Relaxed structures: MgZn3Se4

In MgZn3Se4, every Se atom was replaced by S or Te. Each began in the structure of MgZn3Se4, and the atoms and the lattice relaxed within its symmetry.

MgZn3Se4 (R3m), relaxed in vdW-DF3-opt2 (Quantum ESPRESSO):
{"group": "R3m", "cell": {"a": 4.039, "c": 39.729}, "sites": [["Mg", "3a", 0, 0, 0.4998], ["Se", "3a", 0, 0, 0.1902], ["Se", "3a", 0, 0, 0.4351], ["Se", "3a", 0, 0, 0.6866], ["Se", "3a", 0, 0, 0.9384], ["Zn", "3a", 0, 0, 0], ["Zn", "3a", 0, 0, 0.2518], ["Zn", "3a", 0, 0, 0.7481]]}

MgZn3Se4 (R3m), relaxed in vdW-DF-cx+U (VASP):
{"group": "R3m", "cell": {"a": 4.029, "c": 39.678}, "sites": [["Mg", "3a", 0, 0, 0.4997], ["Se", "3a", 0, 0, 0.1908], ["Se", "3a", 0, 0, 0.4346], ["Se", "3a", 0, 0, 0.6864], ["Se", "3a", 0, 0, 0.9386], ["Zn", "3a", 0, 0, 0], ["Zn", "3a", 0, 0, 0.2522], ["Zn", "3a", 0, 0, 0.7477]]}

MgZn3Se4 (R3m), relaxed in r2SCAN+D3(BJ) (our DFT code):
{"group": "R3m", "cell": {"a": 4.028, "c": 39.619}, "sites": [["Mg", "3a", 0, 0, 0.4998], ["Se", "3a", 0, 0, 0.1902], ["Se", "3a", 0, 0, 0.4351], ["Se", "3a", 0, 0, 0.6866], ["Se", "3a", 0, 0, 0.9384], ["Zn", "3a", 0, 0, 0], ["Zn", "3a", 0, 0, 0.2518], ["Zn", "3a", 0, 0, 0.7481]]}

MgZn3Se4 (R3m), relaxed in AM05 (SIESTA):
{"group": "R3m", "cell": {"a": 4.086, "c": 40.186}, "sites": [["Mg", "3a", 0, 0, 0.4999], ["Se", "3a", 0, 0, 0.1903], ["Se", "3a", 0, 0, 0.4351], ["Se", "3a", 0, 0, 0.6865], ["Se", "3a", 0, 0, 0.9384], ["Zn", "3a", 0, 0, 0.2519], ["Zn", "3a", 0, 0, 0.7479], ["Zn", "3a", 0, 0, 0]]}

MgZn3S4 (R3m), relaxed in vdW-DF3-opt2 (Quantum ESPRESSO):
{"group": "R3m", "cell": {"a": 3.853, "c": 37.879}, "sites": [["Mg", "3a", 0, 0, 0.5001], ["S", "3a", 0, 0, 0.0616], ["S", "3a", 0, 0, 0.3134], ["S", "3a", 0, 0, 0.5649], ["S", "3a", 0, 0, 0.8098], ["Zn", "3a", 0, 0, 0.2519], ["Zn", "3a", 0, 0, 0.7482], ["Zn", "3a", 0, 0, 0]]}

MgZn3S4 (R3m), relaxed in vdW-DF-cx+U (VASP):
{"group": "R3m", "cell": {"a": 3.824, "c": 37.657}, "sites": [["Mg", "3a", 0, 0, 0.5003], ["S", "3a", 0, 0, 0.0614], ["S", "3a", 0, 0, 0.3136], ["S", "3a", 0, 0, 0.5654], ["S", "3a", 0, 0, 0.8091], ["Zn", "3a", 0, 0, 0], ["Zn", "3a", 0, 0, 0.2523], ["Zn", "3a", 0, 0, 0.7478]]}

MgZn3S4 (R3m), relaxed in r2SCAN+D3(BJ) (our DFT code):
{"group": "R3m", "cell": {"a": 3.835, "c": 37.695}, "sites": [["Mg", "3a", 0, 0, 0.4999], ["S", "3a", 0, 0, 0.1901], ["S", "3a", 0, 0, 0.4351], ["S", "3a", 0, 0, 0.6866], ["S", "3a", 0, 0, 0.9384], ["Zn", "3a", 0, 0, 0], ["Zn", "3a", 0, 0, 0.2517], ["Zn", "3a", 0, 0, 0.7481]]}

MgZn3Te4 (R3m), relaxed in vdW-DF3-opt2 (Quantum ESPRESSO):
{"group": "R3m", "cell": {"a": 4.364, "c": 43.017}, "sites": [["Mg", "3a", 0, 0, 0.4995], ["Te", "3a", 0, 0, 0.1908], ["Te", "3a", 0, 0, 0.4346], ["Te", "3a", 0, 0, 0.6865], ["Te", "3a", 0, 0, 0.9386], ["Zn", "3a", 0, 0, 0], ["Zn", "3a", 0, 0, 0.2522], ["Zn", "3a", 0, 0, 0.7478]]}

MgZn3Te4 (R3m), relaxed in vdW-DF-cx+U (VASP):
{"group": "R3m", "cell": {"a": 4.351, "c": 42.958}, "sites": [["Mg", "3a", 0, 0, 0.4993], ["Te", "3a", 0, 0, 0.1913], ["Te", "3a", 0, 0, 0.4342], ["Te", "3a", 0, 0, 0.6863], ["Te", "3a", 0, 0, 0.9388], ["Zn", "3a", 0, 0, 0], ["Zn", "3a", 0, 0, 0.2525], ["Zn", "3a", 0, 0, 0.7475]]}

MgZn3Te4 (R3m), relaxed in r2SCAN+D3(BJ) (our DFT code):
{"group": "R3m", "cell": {"a": 4.349, "c": 42.886}, "sites": [["Mg", "3a", 0, 0, 0.4995], ["Te", "3a", 0, 0, 0.1907], ["Te", "3a", 0, 0, 0.4346], ["Te", "3a", 0, 0, 0.6865], ["Te", "3a", 0, 0, 0.9386], ["Zn", "3a", 0, 0, 0], ["Zn", "3a", 0, 0, 0.2522], ["Zn", "3a", 0, 0, 0.7478]]}

MgZn3Te4 (R3m), relaxed in AM05 (SIESTA):
{"group": "R3m", "cell": {"a": 4.415, "c": 43.409}, "sites": [["Mg", "3a", 0, 0, 0.4996], ["Te", "3a", 0, 0, 0.1906], ["Te", "3a", 0, 0, 0.4347], ["Te", "3a", 0, 0, 0.6865], ["Te", "3a", 0, 0, 0.9385], ["Zn", "3a", 0, 0, 0.0001], ["Zn", "3a", 0, 0, 0.2521], ["Zn", "3a", 0, 0, 0.7479]]}

MgZn3S4 (R3m), held on the lattice of MgZn3Se4, relaxed in HSE06 (our DFT code):
{"group": "R3m", "cell": {"a": 4.071, "c": 40.018}, "sites": [["Mg", "3a", 0, 0, 0.5005], ["S", "3a", 0, 0, 0.1899], ["S", "3a", 0, 0, 0.4354], ["S", "3a", 0, 0, 0.6866], ["S", "3a", 0, 0, 0.9383], ["Zn", "3a", 0, 0, 0.2514], ["Zn", "3a", 0, 0, 0.7481], ["Zn", "3a", 0, 0, 0.9998]]}

MgZn3S4 (R3m), held on the lattice of MgZn3Se4, relaxed in PBEsol (our DFT code):
{"group": "R3m", "cell": {"a": 4.029, "c": 39.688}, "sites": [["Mg", "3a", 0, 0, 0.5005], ["S", "3a", 0, 0, 0.1907], ["S", "3a", 0, 0, 0.4347], ["S", "3a", 0, 0, 0.6864], ["S", "3a", 0, 0, 0.9386], ["Zn", "3a", 0, 0, 0.2519], ["Zn", "3a", 0, 0, 0.7475], ["Zn", "3a", 0, 0, 0.9998]]}

MgZn3S4 (R3m), held on the lattice of MgZn3Se4, relaxed in r2SCAN (our DFT code):
{"group": "R3m", "cell": {"a": 4.051, "c": 39.833}, "sites": [["Mg", "3a", 0, 0, 0.5006], ["S", "3a", 0, 0, 0.1902], ["S", "3a", 0, 0, 0.4351], ["S", "3a", 0, 0, 0.6865], ["S", "3a", 0, 0, 0.9384], ["Zn", "3a", 0, 0, 0.2516], ["Zn", "3a", 0, 0, 0.7478], ["Zn", "3a", 0, 0, 0.9998]]}

MgZn3S4 (R3m), held on the lattice of MgZn3Se4, relaxed in vdW-DF3-opt2 (Quantum ESPRESSO):
{"group": "R3m", "cell": {"a": 4.039, "c": 39.729}, "sites": [["Mg", "3a", 0, 0, 0.5005], ["S", "3a", 0, 0, 0.1902], ["S", "3a", 0, 0, 0.4351], ["S", "3a", 0, 0, 0.6865], ["S", "3a", 0, 0, 0.9384], ["Zn", "3a", 0, 0, 0.2516], ["Zn", "3a", 0, 0, 0.7478], ["Zn", "3a", 0, 0, 0.9998]]}

MgZn3S4 (R3m), held on the lattice of MgZn3Se4, relaxed in vdW-DF-cx+U (VASP):
{"group": "R3m", "cell": {"a": 4.028, "c": 39.677}, "sites": [["Mg", "3a", 0, 0, 0.4995], ["S", "3a", 0, 0, 0.0614], ["S", "3a", 0, 0, 0.3136], ["S", "3a", 0, 0, 0.5654], ["S", "3a", 0, 0, 0.8092], ["Zn", "3a", 0, 0, 0.0002], ["Zn", "3a", 0, 0, 0.2526], ["Zn", "3a", 0, 0, 0.748]]}

MgZn3S4 (R3m), held on the lattice of MgZn3Se4, relaxed in r2SCAN+D3(BJ) (our DFT code):
{"group": "R3m", "cell": {"a": 4.028, "c": 39.62}, "sites": [["Mg", "3a", 0, 0, 0.4995], ["S", "3a", 0, 0, 0.0616], ["S", "3a", 0, 0, 0.3135], ["S", "3a", 0, 0, 0.5649], ["S", "3a", 0, 0, 0.8098], ["Zn", "3a", 0, 0, 0.0002], ["Zn", "3a", 0, 0, 0.2522], ["Zn", "3a", 0, 0, 0.7484]]}
